Relaxed structures: In8P5As2Sb

One point defect at a time was put into In8P5As2Sb: P-on-In antisite (site 4 of 4); H interstitial. The perfect cell has 32 atoms. Its lattice was held, and the atoms relaxed.

In8P5As2Sb (Amm2), relaxed in PBEsol:
{"group": "Amm2", "cell": {"a": 8.501, "b": 8.499, "c": 12.022}, "sites": [["As", "2a", 0, 0, 0.6262], ["As", "2b", 0.5, 0, 0.1245], ["In", "4c", 0.2378, 0, 0.4907], ["In", "4c", 0.2438, 0, 0.9986], ["In", "4d", 0, 0.2454, 0.2491], ["In", "4e", 0.5, 0.2401, 0.2617], ["P", "2a", 0, 0, 0.1247], ["P", "8f", 0.2445, 0.2491, 0.8749], ["Sb", "2b", 0.5, 0, 0.625]]}

A neutral P-on-In antisite (site 4 of 4) in In8P5As2Sb (Amm2), 32-atom cell, relaxed in r2SCAN:
32
Lattice="0 -8.5378 0 8.542 0 0 0 0 12.0677" pbc="T T T"
P 0.143 0 1.31
As 4.197 0 1.352
Sb 4.272 -4.269 1.538
As 8.539 -4.269 1.499
In 0.064 -6.438 2.964
In 0.064 -2.1 2.964
In 4.297 -6.536 3.108
In 4.297 -2.002 3.108
P 2.125 -6.409 4.511
P 6.49 -6.424 4.492
P 2.125 -2.129 4.511
P 6.49 -2.114 4.492
In 2.038 0 5.931
In 6.53 0 5.937
In 2.099 -4.269 6.013
In 6.463 -4.269 6.021
Sb 4.273 0 7.549
P 0.026 -4.269 7.561
As 4.243 -4.269 7.601
As 0.016 0 7.57
In 8.532 -6.38 9.073
In 8.532 -2.158 9.073
In 4.212 -6.359 9.252
In 4.212 -2.179 9.252
P 6.432 -6.402 10.557
P 6.432 -2.136 10.557
P 2.022 -6.531 10.727
P 2.022 -2.007 10.727
In 2.049 -4.269 11.965
In 6.485 -4.269 11.967
P 1.946 0 12.006
In 6.465 0 12.031

A neutral P-on-In antisite (site 4 of 4) in In8P5As2Sb (Amm2), 32-atom cell, relaxed in PBEsol:
32
Lattice="0 -8.4986 0 8.5015 0 0 0 0 12.0216" pbc="T T T"
P 0.139 0 1.31
As 4.142 0 1.32
As 0.006 -4.249 1.491
Sb 4.263 -4.249 1.533
In 0.055 -6.415 2.95
In 0.055 -2.084 2.95
In 4.262 -6.508 3.095
In 4.262 -1.99 3.095
P 2.107 -6.378 4.494
P 6.449 -6.395 4.471
P 2.107 -2.121 4.494
P 6.449 -2.103 4.471
In 2.032 0 5.904
In 6.504 0 5.911
In 2.084 -4.249 5.99
In 6.428 -4.249 5.998
P 0.026 -4.249 7.536
As 0.022 0 7.544
Sb 4.257 0 7.518
As 4.218 -4.249 7.574
In 8.499 -6.35 9.044
In 8.499 -2.148 9.044
In 4.192 -6.332 9.219
In 4.192 -2.167 9.219
P 6.404 -6.373 10.515
P 6.404 -2.126 10.515
P 2.024 -6.514 10.699
P 2.024 -1.984 10.699
In 2.052 -4.249 11.914
In 6.464 -4.249 11.917
P 1.969 0 11.975
In 6.434 0 11.982

A neutral H interstitial in In8P5As2Sb (Amm2), 32-atom cell, relaxed in r2SCAN:
33
Lattice="0 -8.5378 0 8.542 0 0 0 0 12.0677" pbc="T T T"
In 6.431 -8.055 0.358
As 0.013 -4.294 1.506
Sb 4.272 -4.293 1.497
P 0.06 -0.014 1.544
As 4.182 -0.031 1.549
In 0.031 -6.44 3.033
In 8.538 -2.133 3.01
In 4.248 -6.493 3.173
In 4.284 -2.094 3.173
P 2.092 -6.428 4.535
P 6.454 -6.429 4.496
P 2.091 -2.18 4.501
P 6.461 -2.176 4.517
In 2.042 -0.043 5.902
In 6.517 -0.028 5.896
In 2.086 -4.298 5.985
In 6.458 -4.308 5.988
P 0.009 -4.336 7.479
As 4.263 -4.332 7.481
As 0.007 -0.031 7.517
Sb 4.28 -0.02 7.512
In 0.082 -2.231 8.922
In 0.03 -6.403 9.003
In 4.17 -2.272 9.077
In 4.246 -6.346 9.16
P 6.443 -2.464 10.287
P 2.087 -6.418 10.535
P 6.454 -6.427 10.488
P 2.072 -2.152 10.539
H 6.475 -1.301 11.126
In 2.038 -4.287 11.944
In 2.068 -8.536 11.995
In 6.516 -4.362 11.979

A neutral H interstitial in In8P5As2Sb (Amm2), 32-atom cell, relaxed in PBEsol:
33
Lattice="0 -8.4986 0 8.5015 0 0 0 0 12.0216" pbc="T T T"
In 6.398 -8.012 0.362
As 0.014 -4.274 1.502
Sb 4.255 -4.276 1.49
P 0.061 -0.015 1.54
As 4.155 -0.035 1.546
In 0.03 -6.411 3.021
In 8.495 -2.122 3
In 4.228 -6.464 3.162
In 4.267 -2.09 3.164
P 2.082 -6.398 4.518
P 6.423 -6.397 4.478
P 2.082 -2.173 4.48
P 6.431 -2.167 4.504
In 2.034 -0.046 5.874
In 6.487 -0.025 5.871
In 2.075 -4.279 5.961
In 6.429 -4.288 5.966
P 0.009 -4.318 7.45
As 4.243 -4.312 7.452
As 0.009 -0.032 7.488
Sb 4.26 -0.016 7.48
In 0.08 -2.223 8.889
In 0.033 -6.373 8.969
In 4.149 -2.257 9.042
In 4.223 -6.316 9.128
P 6.41 -2.461 10.242
P 6.423 -6.403 10.442
P 2.077 -6.384 10.496
P 2.062 -2.137 10.499
H 6.447 -1.289 11.097
In 2.055 -8.493 11.945
In 2.03 -4.262 11.898
In 6.488 -4.348 11.928
